Relaxed structures: Ba3Ga2

One point defect at a time was put into Ba3Ga2: Ga vacancy; Ba vacancy (15-fold site); H interstitial. The perfect cell has 40 atoms. Its lattice was held, and the atoms relaxed.

Ba3Ga2 (P4/mbm), relaxed in r2SCAN:
{"group": "P4/mbm", "cell": {"a": 8.71, "c": 5.223}, "sites": [["Ba", "2a", 0, 0, 0], ["Ba", "4h", 0.1735, 0.3265, 0.5], ["Ga", "4g", 0.1002, 0.6002, 0]]}

Ba3Ga2 (P4/mbm), relaxed in PBEsol:
{"group": "P4/mbm", "cell": {"a": 8.425, "c": 5.178}, "sites": [["Ba", "2a", 0, 0, 0], ["Ba", "4h", 0.1691, 0.3309, 0.5], ["Ga", "4g", 0.1065, 0.6065, 0]]}

A neutral Ga vacancy in Ba3Ga2 (P4/mbm), 40-atom cell, relaxed in r2SCAN:
{"group": "Imm2", "cell": {"a": 12.318, "b": 20.892, "c": 12.318}, "sites": [["Ba", "4c", 0.2295, 0.5, 0.2338], ["Ba", "4c", 0.2441, 0.5, 0.765], ["Ba", "4d", 0, 0.1254, 0.3269], ["Ba", "4d", 0, 0.1272, 0.6648], ["Ba", "4d", 0, 0.3714, 0.3262], ["Ba", "4d", 0, 0.3749, 0.67], ["Ba", "8e", 0.1697, 0.3708, 0.9988], ["Ba", "8e", 0.1721, 0.1183, 0.0038], ["Ba", "8e", 0.2472, 0.2482, 0.7522], ["Ga", "2a", 0, 0, 0.121], ["Ga", "2b", 0, 0.5, 0.0943], ["Ga", "2b", 0, 0.5, 0.8956], ["Ga", "4c", 0.0999, 0.5, 0.4956], ["Ga", "4c", 0.1006, 0, 0.5035], ["Ga", "4d", 0, 0.2421, 0.9002], ["Ga", "4d", 0, 0.2471, 0.1004], ["Ga", "8e", 0.1008, 0.2507, 0.5009]]}

A neutral Ga vacancy in Ba3Ga2 (P4/mbm), 40-atom cell, relaxed in PBEsol:
{"group": "Imm2", "cell": {"a": 11.915, "b": 20.714, "c": 11.915}, "sites": [["Ba", "4c", 0.2338, 0.5, 0.2389], ["Ba", "4c", 0.2439, 0.5, 0.7587], ["Ba", "4d", 0, 0.1259, 0.3321], ["Ba", "4d", 0, 0.1277, 0.6607], ["Ba", "4d", 0, 0.3727, 0.3302], ["Ba", "4d", 0, 0.3743, 0.6673], ["Ba", "8e", 0.1662, 0.3721, 0.9985], ["Ba", "8e", 0.1692, 0.1215, 0.003], ["Ba", "8e", 0.248, 0.2482, 0.7517], ["Ga", "2a", 0, 0, 0.1219], ["Ga", "2b", 0, 0.5, 0.1011], ["Ga", "2b", 0, 0.5, 0.8913], ["Ga", "4c", 0.1066, 0.5, 0.4974], ["Ga", "4c", 0.107, 0, 0.5018], ["Ga", "4d", 0, 0.2441, 0.8938], ["Ga", "4d", 0, 0.2472, 0.1071], ["Ga", "8e", 0.1077, 0.2511, 0.5011]]}

A neutral Ba vacancy (15-fold site) in Ba3Ga2 (P4/mbm), 40-atom cell, relaxed in r2SCAN:
{"group": "Imm2", "cell": {"a": 12.318, "b": 20.892, "c": 12.318}, "sites": [["Ba", "2a", 0, 0, 0.3509], ["Ba", "2b", 0, 0.5, 0.3188], ["Ba", "2b", 0, 0.5, 0.6758], ["Ba", "4c", 0.1697, 0, 0.0117], ["Ba", "4c", 0.1769, 0.5, 0.9967], ["Ba", "4d", 0, 0.2597, 0.6738], ["Ba", "4d", 0, 0.2637, 0.3159], ["Ba", "8e", 0.1781, 0.2536, 0.9981], ["Ba", "8e", 0.2113, 0.1149, 0.7472], ["Ba", "8e", 0.2435, 0.1262, 0.2465], ["Ga", "4d", 0, 0.1229, 0.1171], ["Ga", "4d", 0, 0.1347, 0.922], ["Ga", "4d", 0, 0.3755, 0.8956], ["Ga", "4d", 0, 0.3817, 0.0943], ["Ga", "8e", 0.0978, 0.1342, 0.4943], ["Ga", "8e", 0.1011, 0.38, 0.4966]]}

A neutral Ba vacancy (15-fold site) in Ba3Ga2 (P4/mbm), 40-atom cell, relaxed in PBEsol:
{"group": "Imm2", "cell": {"a": 11.915, "b": 20.714, "c": 11.915}, "sites": [["Ba", "2a", 0, 0, 0.3559], ["Ba", "2b", 0, 0.5, 0.3213], ["Ba", "2b", 0, 0.5, 0.6679], ["Ba", "4c", 0.1664, 0, 0.0132], ["Ba", "4c", 0.1754, 0.5, 0.9919], ["Ba", "4d", 0, 0.2554, 0.6711], ["Ba", "4d", 0, 0.2606, 0.32], ["Ba", "8e", 0.1742, 0.2535, 0.9995], ["Ba", "8e", 0.2203, 0.114, 0.7482], ["Ba", "8e", 0.2496, 0.3732, 0.7453], ["Ga", "4d", 0, 0.1233, 0.1243], ["Ga", "4d", 0, 0.1331, 0.9179], ["Ga", "4d", 0, 0.3764, 0.8919], ["Ga", "4d", 0, 0.382, 0.1026], ["Ga", "8e", 0.104, 0.1335, 0.4922], ["Ga", "8e", 0.107, 0.3788, 0.4948]]}

A neutral H interstitial in Ba3Ga2 (P4/mbm), 40-atom cell, relaxed in r2SCAN:
41
Lattice="-8.7103 8.7103 0 -8.7103 -8.7103 0 8.7103 0 10.4462" pbc="T T T"
Ga -9.566 -3.5 0.03
Ga -13.933 -0.878 0.031
Ga -3.477 0.844 0.031
Ga -7.845 3.465 0.031
Ba -8.705 -0.019 0.072
Ba 0.006 -0.015 0.072
Ba -5.774 -7.082 2.612
H -4.35 -4.373 2.612
Ba -7.06 -2.948 2.612
Ba -2.924 -1.66 2.612
Ba -11.574 -1.552 2.612
Ba -5.838 1.517 2.612
Ba -10.349 2.913 2.612
Ba -1.53 2.852 2.612
Ba -7.171 5.826 2.612
Ga -3.489 -7.841 5.228
Ga -7.818 -5.232 5.228
Ga -9.566 -3.5 5.193
Ga -0.88 -3.511 5.228
Ga -5.211 -0.903 5.228
Ba -8.705 -0.019 5.151
Ba 0.006 -0.015 5.151
Ga -3.477 0.844 5.193
Ga -7.845 3.465 5.192
Ga -5.223 7.832 5.192
Ba -4.351 4.338 5.273
Ba -4.348 -4.371 5.357
Ba 1.478 -2.824 7.816
Ba -5.898 1.456 7.817
Ba -1.467 2.79 7.817
Ba -2.802 7.221 7.817
Ba -1.467 -5.92 7.852
Ba -7.232 -2.824 7.853
Ba -2.802 -1.489 7.853
Ba 2.812 1.456 7.853
Ba -4.348 4.339 10.312
Ga 0.892 -5.232 10.441
Ba -4.351 -4.372 10.396
Ga 3.5 -0.903 10.441
Ga -3.489 0.869 10.441
Ga -0.88 5.2 10.441

A neutral H interstitial in Ba3Ga2 (P4/mbm), 40-atom cell, relaxed in PBEsol:
41
Lattice="-8.425 8.425 0 -8.425 -8.425 0 8.425 0 10.3569" pbc="T T T"
Ga -9.307 -3.338 0.027
Ga -13.523 -0.904 0.027
Ga -3.316 0.871 0.027
Ga -7.532 3.305 0.026
Ba -8.42 -0.016 0.203
Ba 0.006 -0.017 0.204
Ba -5.522 -6.817 2.589
H -4.208 -4.229 2.589
Ba -6.796 -2.913 2.589
Ba -2.892 -1.64 2.589
Ba -11.274 -1.537 2.589
Ba -5.565 1.504 2.589
Ba -1.515 2.838 2.589
Ba -10.044 2.882 2.589
Ba -6.899 5.553 2.589
Ba -8.42 -0.016 4.975
Ba 0.006 -0.017 4.974
Ga -9.307 -3.338 5.152
Ga -0.896 -3.339 5.184
Ga -5.097 -0.918 5.183
Ga -11.743 0.886 5.183
Ga -3.316 0.871 5.152
Ga -7.532 3.305 5.152
Ga 0.907 3.306 5.184
Ga -5.098 7.521 5.151
Ba -4.207 4.196 5.346
Ba -4.207 -4.229 5.403
Ba -1.33 -5.741 7.781
Ba -7.084 -2.716 7.781
Ba 1.341 -2.716 7.754
Ba -2.695 -1.352 7.781
Ba -5.72 1.319 7.755
Ba 2.706 1.319 7.781
Ba -1.33 2.684 7.754
Ba -2.695 7.073 7.754
Ba -4.207 4.196 10.132
Ba -4.207 -4.229 10.189
Ga 0.907 -5.119 10.352
Ga 3.328 -0.918 10.352
Ga -3.317 0.886 10.352
Ga -0.896 5.086 10.352
